Cubic HfW3C4 from first principles

This crystal was built from SiC (F-43m) by replacing Si by Hf, then replacing 75% of the Hf by Sn in an ordered pattern, then replacing Sn by W.

How was it computed?
The geometry is from PBE (GPAW, 550 eV cutoff) under symmetry constraints. Values from the machine-learned potential PET-OMAD-S follow a separate relaxation.

Computing times, on virtual CPUs of a shared server
Method | k-points | One run
PBE (GPAW) | 7×7×7 | 65 s on 2 CPUs
LAK (VASP) | 7×7×7 | not given
PET-OMAD-S | n/a | under 1 s on 1 CPU
One run is the wall time to compute the 8-atom cell from scratch, at fixed geometry with those k-points, plus any analysis of its bands, orbitals and charges, which differs between methods.

A machine-learned potential finds that this structure, once disturbed, distorts and gains at least 8 meV per atom. The density of states is a broadened average over interpolated bands, and can be 20% or more from the value at the Fermi level itself. The formation energy's elemental references include diamond-cubic C.

What does the calculation predict?
Property | PBE | PET-OMAD-S
Formation energy (eV/atom) | 0.224 | 0.287
Volume per atom (Å³) | 13.61 | 13.29
Bulk modulus (GPa) | n/a | 246
Density of states at E_F (states/eV per atom) | 0.50 | n/a

It has no band gap in PBE, and the states at the Fermi level are mainly W d.

What is known of its stability?
At 0 K, PET-OMAD-S finds it unstable, with imaginary vibration in a supercell of 64 atoms (down to 35i cm⁻¹). In PBE it is unstable against its elements.

Where are the atoms?
The crystal is cubic (P-43m). Its primitive cell in POSCAR format:
HfW3C4
1.0
4.7749 0 0
0 4.7749 0
0 0 4.7749
C W Hf
4 3 1
Direct
0.0137 0.9863 0.9863
0.4863 0.9863 0.5137
0.4863 0.5137 0.9863
0.0137 0.5137 0.5137
0.75 0.75 0.75
0.25 0.75 0.25
0.25 0.25 0.75
0.75 0.25 0.25